Crystal record: Nb4V2BC4 (C2/m)

The starting structure is that of Nb6C5 (C2/m), with the Nb on one of its sites replaced by V, and the C on one of its sites replaced by B.

VASP relaxed the atoms and the lattice in PBE, with PBE PAW potentials (B, C, V_pv, Nb_pv), a 520 eV cutoff, Gaussian smearing of 0.1 eV and 6×6×5 k-points along the computed cell's own vectors. The spins are collinear and spin–orbit coupling is left out, so no moment has an orbital part. An atom's moment is the part within a sphere round it, so the atoms' moments needn't add up to the cell's.

Computing times, on virtual CPUs of a shared Intel Xeon server
Method | k-points | Work | Runs | Total CPU time
PBE (VASP) | 6×6×5 | 1 cell of 11 atoms, relaxed | 6 | 1.9 h
A total includes any relaxation, mostly from another method's geometry, and further runs for band edges, spin states, other properties or references, whose cells and meshes can differ.

The PBE formation energy is against the pure elements, each relaxed by the same method, and has no fitted corrections. In a test on known compounds, such values lay typically 0.05 eV per atom from measured enthalpies, and over 0.18 in one case of ten. It doesn't show whether the crystal is stable against other compounds.

Property | Method and value
Net spin moment of the 11-atom cell | PBE gives 0.00 μB
Formation energy | PBE gives −0.490 eV/atom
Volume | PBE gives 11.76 Å³ per atom

In PBE the state given has no atom with a moment of 0.1 μB or more, and no gap or one of under 0.1 eV. Its spins started with sizes of 2.5 μB on V. The crystal was first relaxed from a start with parallel spins, and two other patterns of signs were then tried at that geometry. Both ended with much the same moments as the first. An order that wasn't tried may lie lower. The relaxation kept the symmetry of the atoms and their starting spins. Any distortions of under 0.02 Å were then averaged out.

The crystal is monoclinic, C2/m (No. 12), with a = 5.457 Å, b = 9.252 Å, c = 5.461 Å, β = 110.2°. These and the sites are of the conventional cell, and the computed one has 11 atoms.

Element | Site | Position | Spin moment in PBE (μB)
B | 2d | 0, 1/2, 1/2 | 0.00
C | 4g | 0, 0.3440, 0 | 0.00
C | 4h | 0, 0.1596, 1/2 | 0.00
V | 4i | 0.2672, 0, 0.7307 | 0.00
Nb | 8j | 0.2563, 0.1788, 0.2500 | 0.00